Crystal record: PbHf3C2Ge2 (Cmm2)

PbHf3C2Ge2 was derived from SnSi3C2Ge2 (Cmm2; itself made from SiGe by substitution) by replacing Sn by Pb, then replacing Si by Hf.

Method
We optimised the atoms and lattice with plane-wave r2SCAN in VASP, keeping the symmetry. For comparison we relaxed it with PBE (VASP) and the machine-learned potential PET-MAD-S 1.6.

Computing times, on virtual CPUs of a shared server
Method | k-points | One run
r2SCAN (VASP) | 8×8×7 | not given
r2SCAN (GPAW) | 8×8×7 | 3.4 min on 8 CPUs
PBE (VASP) | 8×8×7 | not given
PET-MAD-S 1.6 | n/a | under 1 s on 1 CPU
One run is the wall time to compute the 8-atom cell from scratch, at fixed geometry with those k-points, plus any analysis of its bands, orbitals and charges, which differs between methods.

A machine-learned potential finds that this structure, once disturbed, distorts and gains at least 96 meV per atom. The density of states is a broadened average over interpolated bands, and can be 20% or more from the value at the Fermi level itself. The formation energy's elemental references include diamond-cubic C.

Structure
data_PbHf3C2Ge2
_symmetry_space_group_name_H-M 'Cmm2'
_symmetry_Int_Tables_number 35
_cell_length_a 6.79
_cell_length_b 8.642
_cell_length_c 5.936
_cell_angle_alpha 90
_cell_angle_beta 90
_cell_angle_gamma 90
loop_
_atom_site_label
_atom_site_fract_x
_atom_site_fract_y
_atom_site_fract_z
C1 0 0.3046 0.248
Hf1 0.25 0.25 0.0568
Hf2 0 0.5 0.4526
Ge1 0.1886 0 0.7883
Pb1 0 0 0.3613

Properties
Method | Formation energy (eV/atom) | Volume per atom (Å³) | Density of states at E_F (states/eV per atom)
r2SCAN | 0.088 | 21.77 | 0.54
PBE | 0.171 | 22.27 | 0.60
PET-MAD-S 1.6 | 0.067 | 21.43 | n/a

It has no band gap in r2SCAN, and the states at the Fermi level are mainly Hf d and Ge p.

Stability
At 0 K, PET-MAD-S 1.6 finds it unstable against strain. In r2SCAN it is unstable against its elements.